Relaxed structures: K2PbZrSe4

In K2PbZrSe4, one Se atom in 16 (6-fold site) was replaced by P, Cl or As. All runs used one cell of 32 atoms, in which the atoms and the lattice relaxed.

P substituting for Se (6-fold site) in K2PbZrSe4 (P2/m), 1 in 16, relaxed in r2SCAN:
32
Lattice="-5.1067 0 -7.5527 7.3773 8.2621 -0.0131 7.3773 -8.2621 -0.0131" pbc="T T T"
K 2.275 -4.128 -7.551
K -1.414 -2.061 -7.552
K 5.963 -2.07 -7.565
K 9.652 -0.003 -7.564
K 5.95 2.066 -7.563
Se 6.997 -4.145 -5.361
Se 7.008 0 -5.36
Se 7.008 4.132 -5.36
Se 3.716 -2.062 -5.286
Se -0.38 0.014 -5.348
Se 3.726 2.066 -5.279
Se 3.716 6.193 -5.286
P 3.742 -6.197 -5.241
Zr 4.758 -8.138 -3.864
Zr 4.758 -4.255 -3.864
Pb 1.106 -2.062 -3.787
Pb 8.483 -2.069 -3.8
Zr 4.849 -0.024 -3.768
Pb 1.151 2.066 -3.778
Pb 8.673 2.066 -3.838
Zr 4.849 4.155 -3.768
Se 5.923 -6.197 -2.273
Se 5.927 -2.048 -2.282
Se 5.938 2.066 -2.311
Se 5.927 6.179 -2.282
Se 2.627 -4.115 -2.2
Se 2.641 -0.01 -2.218
Se 10.005 -0.016 -2.213
Se 2.641 4.141 -2.218
K 7.376 0.01 -0.017
K 3.67 2.066 -0.015
K 7.376 4.121 -0.017

P substituting for Se (6-fold site) in K2PbZrSe4 (P2/m), 1 in 16, relaxed in PBEsol:
32
Lattice="-5.0643 0 -7.487 7.3054 8.1536 -0.0058 7.3054 -8.1536 -0.0058" pbc="T T T"
K 2.249 -4.079 -7.471
K -1.405 -2.033 -7.479
K 5.9 -2.044 -7.485
K 9.555 0.003 -7.477
K 5.883 2.038 -7.489
Se 6.929 -4.092 -5.308
Se -0.376 0.015 -5.302
Se 6.939 0.003 -5.305
Se 6.939 4.074 -5.305
P 3.703 -6.115 -5.197
Se 3.673 -2.032 -5.232
Se 3.683 2.038 -5.223
Se 3.673 6.109 -5.232
Zr 4.708 -8.038 -3.821
Zr 4.708 -4.192 -3.821
Pb 1.093 -2.034 -3.751
Pb 8.399 -2.043 -3.757
Pb 8.582 2.038 -3.798
Zr 4.795 -0.021 -3.728
Pb 1.129 2.038 -3.739
Zr 4.795 4.098 -3.728
Se 5.862 -2.039 -2.262
Se 5.888 2.038 -2.287
Se 5.862 6.116 -2.262
Se 5.866 -6.115 -2.244
Se 2.596 -4.056 -2.171
Se 2.609 -0.011 -2.19
Se 9.902 -0.021 -2.177
Se 2.609 4.088 -2.19
K 7.302 0.005 -0.013
K 3.635 2.038 -0.011
K 7.302 4.072 -0.013

Cl substituting for Se (6-fold site) in K2PbZrSe4 (P2/m), 1 in 16, spin-polarized, relaxed in r2SCAN:
32
Lattice="-5.1768 0 -7.5053 7.4634 8.334 -0.003 7.4634 -8.334 -0.003" pbc="T T T"
K 2.296 -8.289 -7.483
K 2.296 -4.212 -7.483
K 2.295 -0.007 -7.48
K -1.489 2.083 -7.457
K 2.295 4.174 -7.48
Cl 3.721 -6.25 -5.392
Se 7.032 -4.136 -5.32
Se 3.783 -2.079 -5.26
Se -0.432 -0.031 -5.317
Se 7.069 0.006 -5.331
Se 3.74 2.083 -5.313
Se 7.069 4.161 -5.331
Se 3.783 6.246 -5.26
Pb 1.203 -2.082 -3.755
Pb 8.667 -2.085 -3.758
Zr 4.855 0.124 -3.781
Pb 1.073 2.083 -3.76
Pb 8.479 2.083 -3.762
Zr 4.855 4.043 -3.781
Zr 4.966 -3.913 -3.646
Zr 4.966 8.08 -3.646
Se 5.915 -6.25 -2.356
Se 2.707 -4.173 -2.244
Se 6.033 -2.051 -2.194
Se 2.675 0.031 -2.192
Se 10.17 0.006 -2.247
Se 6.009 2.083 -2.201
Se 2.675 4.136 -2.192
Se 6.033 6.218 -2.194
K 3.711 -2.092 -0.013
K 11.174 -2.075 -0.016
K 11.201 2.083 -0.043

Cl substituting for Se (6-fold site) in K2PbZrSe4 (P2/m), 1 in 16, spin-polarized, relaxed in PBEsol:
32
Lattice="-5.144 0 -7.4507 7.3931 8.191 0.0128 7.3931 -8.191 0.0128" pbc="T T T"
K 2.251 -8.158 -7.425
K 2.251 -4.128 -7.425
K 2.258 0.001 -7.411
K -1.486 2.048 -7.397
K 2.258 4.095 -7.411
Se 6.967 -4.064 -5.269
Se -0.426 -0.031 -5.282
Se 6.997 -0.004 -5.279
Se 3.697 2.048 -5.253
Se 6.997 4.099 -5.279
Cl 3.75 -6.143 -5.23
Se 3.726 -2.043 -5.216
Se 3.726 6.139 -5.216
Pb 8.558 -2.051 -3.709
Pb 1.165 -2.044 -3.722
Zr 4.804 0.087 -3.74
Pb 1.074 2.048 -3.73
Pb 8.396 2.048 -3.693
Zr 4.804 4.009 -3.74
Zr 4.9 -3.874 -3.619
Zr 4.9 7.97 -3.619
Se 5.87 -6.143 -2.305
Se 2.66 -4.108 -2.211
Se 5.965 -2.003 -2.173
Se 2.64 0.031 -2.163
Se 10.053 0.013 -2.199
Se 5.94 2.048 -2.177
Se 2.64 4.065 -2.163
Se 5.965 6.098 -2.173
K 3.673 -2.058 -0.011
K 11.066 -2.038 0.001
K 11.095 2.048 -0.013

As substituting for Se (6-fold site) in K2PbZrSe4 (P2/m), 1 in 16, relaxed in r2SCAN:
32
Lattice="-5.1122 0 -7.5604 7.3898 8.2738 -0.0163 7.3898 -8.2738 -0.0163" pbc="T T T"
K -1.416 -2.063 -7.555
K 5.973 -2.074 -7.572
K 5.967 2.068 -7.571
Se 7.006 -4.146 -5.362
Se 7.021 -0.001 -5.362
Se 7.021 4.138 -5.362
As 3.735 -6.205 -5.317
Se 3.723 -2.053 -5.291
Se -0.384 0.009 -5.345
Se 3.732 2.068 -5.287
Se 3.723 6.19 -5.291
Zr 4.784 -8.192 -3.837
Zr 4.784 -4.219 -3.837
Pb 1.116 -2.062 -3.791
Pb 8.506 -2.075 -3.807
Zr 4.848 -0.021 -3.781
Pb 1.149 2.068 -3.774
Pb 8.662 2.068 -3.849
Zr 4.848 4.158 -3.781
Se 5.926 -6.205 -2.277
Se 5.935 -2.048 -2.286
Se 5.958 2.068 -2.325
Se 5.935 6.185 -2.286
Se 2.631 -4.121 -2.201
Se 2.656 -0.009 -2.22
Se 10.021 -0.016 -2.217
Se 2.656 4.146 -2.22
K 7.385 -4.117 -0.023
K 7.391 0.012 -0.021
K 3.717 2.068 -0.035
K 7.391 4.125 -0.021
K 7.385 8.254 -0.023

As substituting for Se (6-fold site) in K2PbZrSe4 (P2/m), 1 in 16, relaxed in PBEsol:
32
Lattice="-5.0699 0 -7.4953 7.3182 8.1652 -0.0091 7.3182 -8.1652 -0.0091" pbc="T T T"
K -1.409 -2.034 -7.483
K 5.909 -2.049 -7.492
K 5.901 2.041 -7.496
As 3.702 -6.124 -5.275
Se 6.94 -4.093 -5.308
Se -0.379 0.01 -5.298
Se 6.951 0.001 -5.308
Se 6.951 4.082 -5.308
Se 3.679 -2.026 -5.238
Se 3.687 2.041 -5.232
Se 3.679 6.108 -5.238
Zr 4.733 -8.09 -3.793
Zr 4.733 -4.158 -3.793
Pb 1.103 -2.035 -3.756
Pb 8.421 -2.048 -3.765
Pb 8.574 2.041 -3.807
Zr 4.796 -0.019 -3.742
Pb 1.128 2.041 -3.736
Zr 4.796 4.101 -3.742
Se 5.873 -2.034 -2.265
Se 5.906 2.041 -2.302
Se 5.873 6.116 -2.265
Se 5.87 -6.124 -2.249
Se 2.601 -4.063 -2.171
Se 2.622 -0.01 -2.193
Se 9.919 -0.02 -2.181
Se 2.622 4.093 -2.193
K 7.315 -4.067 -0.013
K 7.318 0.008 -0.015
K 3.686 2.041 -0.034
K 7.318 4.075 -0.015
K 7.315 8.15 -0.013
